Orthorhombic Au2InAs from first principles

This crystal was modelled from Pt2InAs (Pmn21; itself made from PtSi by substitution) by replacing Pt by Au.

LDA: plane-wave DFT (VASP), gave the structure
PET-OMat-S: machine-learned potential, relaxed for itself

Computing times, on virtual CPUs of a shared server
Method | k-points | One run
LDA (VASP) | 10×6×6 | 3.3 min on 1 CPU
TPSS (VASP) | 10×6×6 | 1.7 min on 6 CPUs
PET-OMat-S | n/a | under 1 s on 1 CPU
One run is the wall time to compute the 8-atom cell from scratch, at fixed geometry with those k-points, plus any analysis of its bands, orbitals and charges, which differs between methods.

A machine-learned potential finds that this structure, once disturbed, distorts and gains at least 9 meV per atom. The density of states is a broadened average over interpolated bands, and can be 20% or more from the value at the Fermi level itself.

The crystal is orthorhombic (Pmn21). Its primitive cell in POSCAR format:
Au2InAs
1.0
3.8164 0 0
0 6.7506 0
0 0 6.0235
As In Au
2 2 4
Direct
0 0.4182 0.0841
0.5 0.5818 0.5841
0.5 0.0602 0.9088
0 0.9398 0.4088
0.5 0.245 0.327
0 0.282 0.6801
0.5 0.718 0.1801
0 0.755 0.827

Property | Method and value
Formation energy (eV/atom) | LDA gives −0.036, PET-OMat-S gives −0.038
Volume per atom (Å³) | LDA gives 19.40, PET-OMat-S gives 21.24
Density of states at E_F (states/eV per atom) | LDA gives 0.35

It has no band gap in LDA.

At 0 K, PET-OMat-S finds a vibration that is very soft or unstable.